Computed properties of NbIrCoNi (Pmmm)

NbIrCoNi was derived from NbRuCoNi (Pmmm; itself made from NbCo3 by substitution) by replacing Ru by Ir.

VASP relaxed the cell in PBEsol, with PBE PAW potentials (Co, Ni, Nb_sv, Ir), a 450 eV cutoff, Gaussian smearing of 0.1 eV. That geometry also served for r2SCAN (Quantum ESPRESSO). A copy was also relaxed with the machine-learned potential PET-OMat-S and PBE (GPAW).

Computing times, on virtual CPUs of a shared server
Method | k-points | One run
PBEsol (VASP) | 9×10×9 | not given
PBE (GPAW) | 9×10×9 | 3.9 min on 8 CPUs
r2SCAN (Quantum ESPRESSO) | 9×10×9 | not given
PET-OMat-S | n/a | under 1 s on 1 CPU
One run is the wall time to compute the 4-atom cell from scratch, at fixed geometry with those k-points, plus any analysis of its bands, orbitals and charges, which differs between methods.

The density of states is a broadened average over interpolated bands, and can be 20% or more from the value at the Fermi level itself. The Fermi velocity is from interpolated bands, which at times puts it 10 to 20% too low. Bulk NbIrCoNi was computed with parallel spins. At its relaxed geometry under PBEsol, the lower of two antiparallel starts ends about 20 meV per magnetic atom higher, and no other order was tried.

Property | PBEsol | PET-OMat-S | r2SCAN | PBE
Formation energy (eV/atom) | −0.381 | −0.343 | n/a | −0.365
Spin moment per atom (μB) | 0.14 | n/a | 0.22 | 0.17
Volume per atom (Å³) | 12.79 | 13.35 | n/a | 13.26
Bulk modulus (GPa) | n/a | 234 | n/a | n/a
Density of states at E_F (states/eV per atom) | 0.67 | n/a | 0.34 | 0.60
Highest phonon at Γ (cm⁻¹) | 255 | 240 | n/a | n/a
Mean Fermi velocity (10⁵ m/s) | 2.8 | n/a | 4.3 | 3.0

It has no band gap in PBEsol, and the states at the Fermi level are mainly Co d and Ni d.

At 0 K, PBEsol finds no imaginary vibration at the zone centre.

The crystal is orthorhombic, Pmmm (No. 47), with a = 3.667 Å, b = 3.691 Å, c = 3.779 Å. Its sites are Co 1f (1/2, 1/2, 0); Ni 1g (0, 1/2, 1/2); Nb 1a (0, 0, 0); Ir 1d (1/2, 0, 1/2).